Relaxed structures: KNaH2

Films of KNaH2 with (110) faces were cut to different thicknesses. Each has the bulk's composition, and bare surfaces. Indices refer to the conventional cell of the ordered crystal (P4/mmm). On the cubic axes of the simpler crystal in which Na and K aren't told apart, (110) is of the type {100}. The in-plane lattice was held at the bulk's, and all atoms relaxed.

The (110) surface of KNaH2 (P4/mmm), 7.7 Å film, relaxed in LDA (GPAW):
12
Lattice="5.1312 0 0 0 5.1387 0 0 0 18.1386" pbc="T T F"
K 0 0 6.315
H 0 2.569 6.404
H 2.566 0 6.763
Na 2.566 2.569 6.774
H 0 0 9.069
Na 2.566 0 9.069
K 0 2.569 9.069
H 2.566 2.569 9.069
H 2.566 0 11.375
Na 2.566 2.569 11.364
H 0 2.569 11.735
K 0 0 11.824

The (110) surface of KNaH2 (P4/mmm), 10.3 Å film, relaxed in LDA (GPAW):
16
Lattice="5.1312 0 0 0 5.1387 0 0 0 20.7079" pbc="T T F"
K 0 0 6.301
H 0 2.569 6.421
H 2.566 0 6.788
Na 2.566 2.569 6.818
H 0 0 8.998
Na 2.566 0 9.092
K 0 2.569 9.084
H 2.566 2.569 9.155
K 0 0 11.624
H 2.566 0 11.553
Na 2.566 2.569 11.616
H 0 2.569 11.71
Na 2.566 0 13.89
H 2.566 2.569 13.92
H 0 0 14.287
K 0 2.569 14.407

The (110) surface of KNaH2 (P4/mmm), 12.8 Å film, relaxed in LDA (GPAW):
20
Lattice="5.1312 0 0 0 5.1387 0 0 0 23.2773" pbc="T T F"
K 0 0 6.302
H 0 2.569 6.406
H 2.566 0 6.799
Na 2.566 2.569 6.818
H 0 0 9.005
Na 2.566 0 9.109
K 0 2.569 9.062
H 2.566 2.569 9.162
K 0 0 11.639
H 2.566 0 11.639
H 0 2.569 11.639
Na 2.566 2.569 11.639
H 2.566 2.569 14.115
Na 2.566 0 14.168
K 0 2.569 14.215
H 0 0 14.272
H 2.566 0 16.478
Na 2.566 2.569 16.459
H 0 2.569 16.871
K 0 0 16.976

The (110) surface of KNaH2 (P4/mmm), 15.4 Å film, relaxed in LDA (GPAW):
24
Lattice="5.1312 0 0 0 5.1387 0 0 0 25.8466" pbc="T T F"
K 0 0 6.291
H 0 2.569 6.403
H 2.566 0 6.788
Na 2.566 2.569 6.812
H 0 0 8.988
Na 2.566 0 9.099
K 0 2.569 9.059
H 2.566 2.569 9.158
K 0 0 11.616
H 2.566 0 11.644
H 0 2.569 11.643
Na 2.566 2.569 11.653
H 0 0 14.204
Na 2.566 0 14.194
K 0 2.569 14.23
H 2.566 2.569 14.203
H 2.566 0 16.688
Na 2.566 2.569 16.748
K 0 0 16.787
H 0 2.569 16.859
Na 2.566 0 19.034
H 2.566 2.569 19.059
H 0 0 19.444
K 0 2.569 19.555
